Relaxed structures: CrCo2Al

Films of CrCo2Al with (110) faces were cut to different thicknesses. Each has the bulk's composition, and bare surfaces. The in-plane lattice was held at the bulk's, and all atoms relaxed.

CrCo2Al (Fm-3m), spin-polarized, relaxed in PBEsol (GPAW):
{"group": "Fm-3m", "cell": {"a": 5.65}, "sites": [["Al", "4a", 0, 0, 0], ["Co", "8c", 0.25, 0.25, 0.25], ["Cr", "4b", 0, 0, 0.5]]}

The (110) surface of CrCo2Al (Fm-3m), 4.0 Å film, spin-polarized, relaxed in PBEsol (GPAW):
8
Lattice="3.995 0 0 0 5.6498 0 0 0 14.9975" pbc="T T F"
Al 1.997 2.825 6.232
Cr 1.997 0 6.729
Co 0 1.305 6.654
Co 0 4.345 6.654
Co 1.997 1.52 8.344
Cr 0 2.825 8.268
Co 1.997 4.13 8.344
Al 0 0 8.765

The (110) surface of CrCo2Al (Fm-3m), 6.0 Å film, spin-polarized, relaxed in PBEsol (GPAW) (doubtful):
12
Lattice="3.995 0 0 0 5.6498 0 0 0 16.995" pbc="T T F"
Al 1.997 2.825 6.315
Cr 1.997 0 6.549
Co 0 1.429 6.648
Co 0 4.221 6.648
Al 0 0 8.497
Co 1.997 1.47 8.497
Cr 0 2.825 8.497
Co 1.997 4.18 8.497
Co 0 1.429 10.347
Co 0 4.221 10.347
Cr 1.997 0 10.446
Al 1.997 2.825 10.68

The (110) surface of CrCo2Al (Fm-3m), 8.0 Å film, spin-polarized, relaxed in PBEsol (GPAW) (doubtful):
16
Lattice="3.995 0 0 0 5.6498 0 0 0 18.9925" pbc="T T F"
Al 1.997 2.825 6.356
Cr 1.997 0 6.518
Co 0 1.388 6.656
Co 0 4.262 6.656
Cr 0 2.825 8.41
Co 1.997 1.413 8.496
Co 1.997 4.237 8.496
Al 0 0 8.569
Al 1.997 2.825 10.423
Co 0 1.412 10.497
Co 0 4.238 10.497
Cr 1.997 0 10.582
Co 1.997 1.437 12.336
Co 1.997 4.213 12.336
Cr 0 2.825 12.474
Al 0 0 12.637
